Relaxed structures: InAlP2

In InAlP2, every P atom was replaced by N or Sb. Each began in the structure of InAlP2, and the atoms and the lattice relaxed within its symmetry.

InAlP2 (Pmm2), relaxed in r2SCAN (our DFT code):
{"group": "Pmm2", "cell": {"a": 4.018, "b": 4.018, "c": 17.091}, "sites": [["Al", "1a", 0, 0, 0.3417], ["Al", "1d", 0.5, 0.5, 0.496], ["Al", "1d", 0.5, 0.5, 0.829], ["In", "1a", 0, 0, 0.6625], ["In", "1a", 0, 0, 0.9956], ["In", "1d", 0.5, 0.5, 0.1752], ["P", "1b", 0, 0.5, 0.2659], ["P", "1b", 0, 0.5, 0.5718], ["P", "1b", 0, 0.5, 0.9048], ["P", "1c", 0.5, 0, 0.0854], ["P", "1c", 0.5, 0, 0.4189], ["P", "1c", 0.5, 0, 0.7532]]}

InAlP2 (Pmm2), relaxed in optB88-vdW (VASP):
{"group": "Pmm2", "cell": {"a": 4.039, "b": 4.039, "c": 17.2}, "sites": [["Al", "1a", 0, 0, 0.3421], ["Al", "1d", 0.5, 0.5, 0.4959], ["Al", "1d", 0.5, 0.5, 0.8287], ["In", "1a", 0, 0, 0.6622], ["In", "1a", 0, 0, 0.9954], ["In", "1d", 0.5, 0.5, 0.1756], ["P", "1b", 0, 0.5, 0.2668], ["P", "1b", 0, 0.5, 0.5712], ["P", "1b", 0, 0.5, 0.9042], ["P", "1c", 0.5, 0, 0.0855], ["P", "1c", 0.5, 0, 0.419], ["P", "1c", 0.5, 0, 0.7534]]}

InAlN2 (Pmm2), relaxed in r2SCAN (our DFT code):
{"group": "Pmm2", "cell": {"a": 3.298, "b": 3.298, "c": 14.112}, "sites": [["Al", "1a", 0, 0, 0.3499], ["Al", "1d", 0.5, 0.5, 0.4916], ["Al", "1d", 0.5, 0.5, 0.8251], ["In", "1a", 0, 0, 0.6583], ["In", "1a", 0, 0, 0.9919], ["In", "1d", 0.5, 0.5, 0.1832], ["N", "1b", 0, 0.5, 0.2802], ["N", "1b", 0, 0.5, 0.5613], ["N", "1b", 0, 0.5, 0.8949], ["N", "1c", 0.5, 0, 0.0876], ["N", "1c", 0.5, 0, 0.4208], ["N", "1c", 0.5, 0, 0.7553]]}

InAlN2 (Pmm2), relaxed in PBEsol (our DFT code):
{"group": "Pmm2", "cell": {"a": 3.303, "b": 3.303, "c": 14.05}, "sites": [["Al", "1a", 0, 0, 0.6503], ["Al", "1d", 0.5, 0.5, 0.1749], ["Al", "1d", 0.5, 0.5, 0.5083], ["In", "1a", 0, 0, 0.0079], ["In", "1a", 0, 0, 0.3417], ["In", "1d", 0.5, 0.5, 0.817], ["N", "1b", 0, 0.5, 0.2449], ["N", "1b", 0, 0.5, 0.5793], ["N", "1b", 0, 0.5, 0.9124], ["N", "1c", 0.5, 0, 0.1048], ["N", "1c", 0.5, 0, 0.4384], ["N", "1c", 0.5, 0, 0.7202]]}

InAlN2 (Pmm2), relaxed in LDA (CP2K):
{"group": "Pmm2", "cell": {"a": 3.279, "b": 3.279, "c": 13.972}, "sites": [["Al", "1a", 0, 0, 0.6498], ["Al", "1d", 0.5, 0.5, 0.1751], ["Al", "1d", 0.5, 0.5, 0.5084], ["In", "1a", 0, 0, 0.0082], ["In", "1a", 0, 0, 0.342], ["In", "1d", 0.5, 0.5, 0.8164], ["N", "1b", 0, 0.5, 0.2448], ["N", "1b", 0, 0.5, 0.5791], ["N", "1b", 0, 0.5, 0.9123], ["N", "1c", 0.5, 0, 0.1055], ["N", "1c", 0.5, 0, 0.439], ["N", "1c", 0.5, 0, 0.7193]]}

InAlSb2 (Pmm2), relaxed in r2SCAN (our DFT code):
{"group": "Pmm2", "cell": {"a": 4.498, "b": 4.498, "c": 19.091}, "sites": [["Al", "1a", 0, 0, 0.3397], ["Al", "1d", 0.5, 0.5, 0.497], ["Al", "1d", 0.5, 0.5, 0.83], ["In", "1a", 0, 0, 0.6634], ["In", "1a", 0, 0, 0.9967], ["In", "1d", 0.5, 0.5, 0.1731], ["Sb", "1b", 0, 0.5, 0.2622], ["Sb", "1b", 0, 0.5, 0.5746], ["Sb", "1b", 0, 0.5, 0.9076], ["Sb", "1c", 0.5, 0, 0.0849], ["Sb", "1c", 0.5, 0, 0.4184], ["Sb", "1c", 0.5, 0, 0.7523]]}

InAlSb2 (Pmm2), relaxed in PBEsol (our DFT code):
{"group": "Pmm2", "cell": {"a": 4.482, "b": 4.482, "c": 18.967}, "sites": [["Al", "1a", 0, 0, 0.3396], ["Al", "1d", 0.5, 0.5, 0.497], ["Al", "1d", 0.5, 0.5, 0.83], ["In", "1a", 0, 0, 0.6635], ["In", "1a", 0, 0, 0.9967], ["In", "1d", 0.5, 0.5, 0.173], ["Sb", "1b", 0, 0.5, 0.2619], ["Sb", "1b", 0, 0.5, 0.5747], ["Sb", "1b", 0, 0.5, 0.9078], ["Sb", "1c", 0.5, 0, 0.0849], ["Sb", "1c", 0.5, 0, 0.4184], ["Sb", "1c", 0.5, 0, 0.7523]]}

InAlSb2 (Pmm2), relaxed in optB88-vdW (VASP):
{"group": "Pmm2", "cell": {"a": 4.535, "b": 4.535, "c": 19.237}, "sites": [["Al", "1a", 0, 0, 0.34], ["Al", "1d", 0.5, 0.5, 0.4969], ["Al", "1d", 0.5, 0.5, 0.8298], ["In", "1a", 0, 0, 0.6633], ["In", "1a", 0, 0, 0.9966], ["In", "1d", 0.5, 0.5, 0.1734], ["Sb", "1b", 0, 0.5, 0.2625], ["Sb", "1b", 0, 0.5, 0.5743], ["Sb", "1b", 0, 0.5, 0.9074], ["Sb", "1c", 0.5, 0, 0.085], ["Sb", "1c", 0.5, 0, 0.4185], ["Sb", "1c", 0.5, 0, 0.7523]]}
